Relaxed structures: HfCoGe2

In HfCoGe2, every Hf atom was replaced by V, Zr or Ta. Each began in the structure of HfCoGe2, and the atoms and the lattice relaxed within its symmetry.

HfCoGe2 (P4/nmm), relaxed in PBEsol (our DFT code):
{"group": "P4/nmm", "origin": 2, "cell": {"a": 3.768, "c": 8.631}, "sites": [["Co", "2a", 0.25, 0.75, 0], ["Ge", "2b", 0.25, 0.75, 0.5], ["Ge", "2c", 0.25, 0.25, 0.1626], ["Hf", "2c", 0.25, 0.25, 0.7506]]}

HfCoGe2 (P4/nmm), relaxed in LDA (VASP):
{"group": "P4/nmm", "origin": 2, "cell": {"a": 3.736, "c": 8.557}, "sites": [["Co", "2a", 0.25, 0.75, 0], ["Ge", "2b", 0.25, 0.75, 0.5], ["Ge", "2c", 0.25, 0.25, 0.1624], ["Hf", "2c", 0.25, 0.25, 0.7509]]}

HfCoGe2 (P4/nmm), relaxed in vdW-DF2 (VASP):
{"group": "P4/nmm", "origin": 2, "cell": {"a": 3.936, "c": 8.899}, "sites": [["Co", "2a", 0.25, 0.75, 0], ["Ge", "2b", 0.25, 0.75, 0.5], ["Ge", "2c", 0.25, 0.25, 0.1606], ["Hf", "2c", 0.25, 0.25, 0.7538]]}

HfCoGe2 (P4/nmm), relaxed in HSE06 (our DFT code):
{"group": "P4/nmm", "origin": 2, "cell": {"a": 3.783, "c": 8.72}, "sites": [["Co", "2a", 0.25, 0.75, 0], ["Ge", "2b", 0.25, 0.75, 0.5], ["Ge", "2c", 0.25, 0.25, 0.1562], ["Hf", "2c", 0.25, 0.25, 0.7492]]}

HfCoGe2 (P4/nmm), relaxed in HSEsol (our DFT code):
{"group": "P4/nmm", "origin": 2, "cell": {"a": 3.749, "c": 8.641}, "sites": [["Co", "2a", 0.25, 0.75, 0], ["Ge", "2b", 0.25, 0.75, 0.5], ["Ge", "2c", 0.25, 0.25, 0.1567], ["Hf", "2c", 0.25, 0.25, 0.7495]]}

VCoGe2 (P4/nmm), relaxed in PBEsol (our DFT code):
{"group": "P4/nmm", "origin": 2, "cell": {"a": 3.621, "c": 8.072}, "sites": [["Co", "2a", 0.25, 0.75, 0], ["Ge", "2b", 0.25, 0.75, 0.5], ["Ge", "2c", 0.25, 0.25, 0.1806], ["V", "2c", 0.25, 0.25, 0.7425]]}

VCoGe2 (P4/nmm), relaxed in vdW-DF2 (VASP):
{"group": "P4/nmm", "origin": 2, "cell": {"a": 3.77, "c": 8.482}, "sites": [["Co", "2a", 0.25, 0.75, 0], ["Ge", "2b", 0.25, 0.75, 0.5], ["Ge", "2c", 0.25, 0.25, 0.1746], ["V", "2c", 0.25, 0.25, 0.741]]}

VCoGe2 (P4/nmm), relaxed in HSEsol (our DFT code):
{"group": "P4/nmm", "origin": 2, "cell": {"a": 3.592, "c": 8.001}, "sites": [["Co", "2a", 0.25, 0.75, 0], ["Ge", "2b", 0.25, 0.75, 0.5], ["Ge", "2c", 0.25, 0.25, 0.1771], ["V", "2c", 0.25, 0.25, 0.7421]]}

ZrCoGe2 (P4/nmm), relaxed in PBEsol (our DFT code):
{"group": "P4/nmm", "origin": 2, "cell": {"a": 3.768, "c": 8.805}, "sites": [["Co", "2a", 0.25, 0.75, 0], ["Ge", "2b", 0.25, 0.75, 0.5], ["Ge", "2c", 0.25, 0.25, 0.1582], ["Zr", "2c", 0.25, 0.25, 0.7483]]}

ZrCoGe2 (P4/nmm), relaxed in vdW-DF2 (VASP):
{"group": "P4/nmm", "origin": 2, "cell": {"a": 3.928, "c": 9.135}, "sites": [["Co", "2a", 0.25, 0.75, 0], ["Ge", "2b", 0.25, 0.75, 0.5], ["Ge", "2c", 0.25, 0.25, 0.1555], ["Zr", "2c", 0.25, 0.25, 0.7491]]}

ZrCoGe2 (P4/nmm), relaxed in HSEsol (our DFT code):
{"group": "P4/nmm", "origin": 2, "cell": {"a": 3.751, "c": 8.786}, "sites": [["Co", "2a", 0.25, 0.75, 0], ["Ge", "2b", 0.25, 0.75, 0.5], ["Ge", "2c", 0.25, 0.25, 0.1529], ["Zr", "2c", 0.25, 0.25, 0.7477]]}

TaCoGe2 (P4/nmm), relaxed in PBEsol (our DFT code):
{"group": "P4/nmm", "origin": 2, "cell": {"a": 3.685, "c": 8.451}, "sites": [["Co", "2a", 0.25, 0.75, 0], ["Ge", "2b", 0.25, 0.75, 0.5], ["Ge", "2c", 0.25, 0.25, 0.1706], ["Ta", "2c", 0.25, 0.25, 0.7436]]}

TaCoGe2 (P4/nmm), relaxed in LDA (VASP):
{"group": "P4/nmm", "origin": 2, "cell": {"a": 3.656, "c": 8.416}, "sites": [["Co", "2a", 0.25, 0.75, 0], ["Ge", "2b", 0.25, 0.75, 0.5], ["Ge", "2c", 0.25, 0.25, 0.1695], ["Ta", "2c", 0.25, 0.25, 0.7432]]}

TaCoGe2 (P4/nmm), relaxed in vdW-DF2 (VASP):
{"group": "P4/nmm", "origin": 2, "cell": {"a": 3.828, "c": 8.8}, "sites": [["Co", "2a", 0.25, 0.75, 0], ["Ge", "2b", 0.25, 0.75, 0.5], ["Ge", "2c", 0.25, 0.25, 0.1686], ["Ta", "2c", 0.25, 0.25, 0.7436]]}

TaCoGe2 (P4/nmm), relaxed in HSE06 (our DFT code):
{"group": "P4/nmm", "origin": 2, "cell": {"a": 3.678, "c": 8.539}, "sites": [["Co", "2a", 0.25, 0.75, 0], ["Ge", "2b", 0.25, 0.75, 0.5], ["Ge", "2c", 0.25, 0.25, 0.1663], ["Ta", "2c", 0.25, 0.25, 0.7401]]}

TaCoGe2 (P4/nmm), relaxed in HSEsol (our DFT code):
{"group": "P4/nmm", "origin": 2, "cell": {"a": 3.649, "c": 8.472}, "sites": [["Co", "2a", 0.25, 0.75, 0], ["Ge", "2b", 0.25, 0.75, 0.5], ["Ge", "2c", 0.25, 0.25, 0.1663], ["Ta", "2c", 0.25, 0.25, 0.7406]]}

TaCoGe2 (P4/nmm), held on the lattice of HfCoGe2, relaxed in r2SCAN (our DFT code):
{"group": "P4/nmm", "origin": 2, "cell": {"a": 3.772, "c": 8.774}, "sites": [["Co", "2a", 0.25, 0.75, 0], ["Ge", "2b", 0.25, 0.75, 0.5], ["Ge", "2c", 0.25, 0.25, 0.1631], ["Ta", "2c", 0.25, 0.25, 0.7403]]}

TaCoGe2 (P4/nmm), held on the lattice of HfCoGe2, relaxed in PBEsol (our DFT code):
{"group": "P4/nmm", "origin": 2, "cell": {"a": 3.768, "c": 8.63}, "sites": [["Co", "2a", 0.25, 0.75, 0], ["Ge", "2b", 0.25, 0.75, 0.5], ["Ge", "2c", 0.25, 0.25, 0.1666], ["Ta", "2c", 0.25, 0.25, 0.7441]]}

TaCoGe2 (P4/nmm), held on the lattice of HfCoGe2, relaxed in vdW-DF2 (VASP):
{"group": "P4/nmm", "origin": 2, "cell": {"a": 3.936, "c": 8.898}, "sites": [["Co", "2a", 0.25, 0.75, 0], ["Ge", "2b", 0.25, 0.75, 0.5], ["Ge", "2c", 0.25, 0.25, 0.1657], ["Ta", "2c", 0.25, 0.25, 0.7468]]}

TaCoGe2 (P4/nmm), held on the lattice of HfCoGe2, relaxed in HSEsol (our DFT code):
{"group": "P4/nmm", "origin": 2, "cell": {"a": 3.749, "c": 8.642}, "sites": [["Co", "2a", 0.25, 0.75, 0], ["Ge", "2b", 0.25, 0.75, 0.5], ["Ge", "2c", 0.25, 0.25, 0.162], ["Ta", "2c", 0.25, 0.25, 0.7405]]}
